Relaxed structures: YPt5As

In YPt5As, every Y atom was replaced by Sc, La or Lu. Each began in the structure of YPt5As, and the atoms and the lattice relaxed within its symmetry.

YPt5As (P4/mmm), relaxed in PBEsol (VASP):
{"group": "P4/mmm", "cell": {"a": 4.053, "c": 7.108}, "sites": [["As", "1d", 0.5, 0.5, 0.5], ["Pt", "1c", 0.5, 0.5, 0], ["Pt", "4i", 0, 0.5, 0.2887], ["Y", "1a", 0, 0, 0]]}

YPt5As (P4/mmm), relaxed in OFR2 (VASP):
{"group": "P4/mmm", "cell": {"a": 4.061, "c": 7.137}, "sites": [["As", "1d", 0.5, 0.5, 0.5], ["Pt", "1c", 0.5, 0.5, 0], ["Pt", "4i", 0, 0.5, 0.2884], ["Y", "1a", 0, 0, 0]]}

ScPt5As (P4/mmm), relaxed in OFR2 (VASP):
{"group": "P4/mmm", "cell": {"a": 3.997, "c": 7.037}, "sites": [["As", "1d", 0.5, 0.5, 0.5], ["Pt", "1c", 0.5, 0.5, 0], ["Pt", "4i", 0, 0.5, 0.2793], ["Sc", "1a", 0, 0, 0]]}

LaPt5As (P4/mmm), relaxed in PBEsol (VASP):
{"group": "P4/mmm", "cell": {"a": 4.108, "c": 7.264}, "sites": [["As", "1d", 0.5, 0.5, 0.5], ["La", "1a", 0, 0, 0], ["Pt", "1c", 0.5, 0.5, 0], ["Pt", "4i", 0, 0.5, 0.296]]}

LaPt5As (P4/mmm), relaxed in OFR2 (VASP):
{"group": "P4/mmm", "cell": {"a": 4.116, "c": 7.299}, "sites": [["As", "1d", 0.5, 0.5, 0.5], ["La", "1a", 0, 0, 0], ["Pt", "1c", 0.5, 0.5, 0], ["Pt", "4i", 0, 0.5, 0.296]]}

LuPt5As (P4/mmm), relaxed in PBEsol (VASP):
{"group": "P4/mmm", "cell": {"a": 4.035, "c": 7.065}, "sites": [["As", "1d", 0.5, 0.5, 0.5], ["Lu", "1a", 0, 0, 0], ["Pt", "1c", 0.5, 0.5, 0], ["Pt", "4i", 0, 0.5, 0.2862]]}

LuPt5As (P4/mmm), relaxed in OFR2 (VASP):
{"group": "P4/mmm", "cell": {"a": 4.04, "c": 7.089}, "sites": [["As", "1d", 0.5, 0.5, 0.5], ["Lu", "1a", 0, 0, 0], ["Pt", "1c", 0.5, 0.5, 0], ["Pt", "4i", 0, 0.5, 0.2854]]}

ScPt5As (P4/mmm), held on the lattice of YPt5As, relaxed in r2SCAN (VASP):
{"group": "P4/mmm", "cell": {"a": 4.08, "c": 7.171}, "sites": [["As", "1d", 0.5, 0.5, 0.5], ["Pt", "1c", 0.5, 0.5, 0], ["Pt", "4i", 0, 0.5, 0.2791], ["Sc", "1a", 0, 0, 0]]}

ScPt5As (P4/mmm), held on the lattice of YPt5As, relaxed in PBEsol (VASP):
{"group": "P4/mmm", "cell": {"a": 4.052, "c": 7.109}, "sites": [["As", "1d", 0.5, 0.5, 0.5], ["Pt", "1c", 0.5, 0.5, 0], ["Pt", "4i", 0, 0.5, 0.2789], ["Sc", "1a", 0, 0, 0]]}

ScPt5As (P4/mmm), held on the lattice of YPt5As, relaxed in OFR2 (VASP):
{"group": "P4/mmm", "cell": {"a": 4.061, "c": 7.137}, "sites": [["As", "1d", 0.5, 0.5, 0.5], ["Pt", "1c", 0.5, 0.5, 0], ["Pt", "4i", 0, 0.5, 0.2779], ["Sc", "1a", 0, 0, 0]]}
